Computed properties of Cu2SnF6 (P-31m)

This crystal was modelled from Li2NbF6 (P-31m) by replacing Nb by Sn, then replacing Li by Cu.

How was it computed?
Our DFT code relaxed the cell in PBE, with our DFT code's soft PAW datasets, plane waves to 420 eV, Gaussian smearing of 0.1 eV. A copy was also relaxed with the machine-learned potential SevenNet-0.

Computing times, on virtual CPUs of a shared Intel Xeon (Granite Rapids) server
Method | k-points | One run
PBE (our DFT code) | 7×7×6 | 2.2 min on 1 CPU
SevenNet-0 | n/a | under 1 s on 1 CPU
One run is the wall time to compute the 9-atom cell from scratch, at fixed geometry with those k-points, plus any analysis of its bands, orbitals and charges, which differs between methods.

A machine-learned potential finds that this structure, once disturbed, distorts and gains at least 11 meV per atom. The density of states is a broadened average over interpolated bands, and can be 20% or more from the value at the Fermi level itself. The orbitals' densities at the program's own Fermi level add up to more than the PBE density of states. Two such values in three are over 10% too low, and some by half. PBE often misses the gap of magnetic compounds like this one. The spins were started parallel, and another order may lie lower.

Where are the atoms?
The crystal is trigonal (P-31m). Its primitive cell in JSON:
{"lattice_angstrom": [[2.6612, 0.0, 4.6094], [2.6612, 0.0, -4.6094], [0.0, 4.9381, 0.0]], "species": ["Cu", "Cu", "F", "F", "F", "F", "F", "F", "Sn"], "fractional": [[0.3333, 0.6667, 0.5], [0.6667, 0.3333, 0.5], [0.3179, 0.0, 0.2489], [0.0, 0.3179, 0.2489], [0.0, 0.6821, 0.7511], [0.6821, 0.6821, 0.2489], [0.6821, 0.0, 0.7511], [0.3179, 0.3179, 0.7511], [0.0, 0.0, 0.0]]}

What does the calculation predict?
Method | Formation energy (eV/atom) | Spin moment per atom (μB) | Volume per atom (Å³) | Density of states at E_F (states/eV per atom)
PBE | −1.755 | 0.02 | 13.46 | 0.38
SevenNet-0 | −1.771 | n/a | 13.31 | n/a

It has no band gap in PBE, and the states at the Fermi level are mainly Cu d. Local-orbital PBEsol in the program CP2K disagrees on the density of states at E_F, giving 0.77 states/eV per atom. The hybrid HSE06 in our DFT code has no result, as its electronic state failed the program's own checks.

What is known of its stability?
At 0 K, PBE finds it unstable against strain.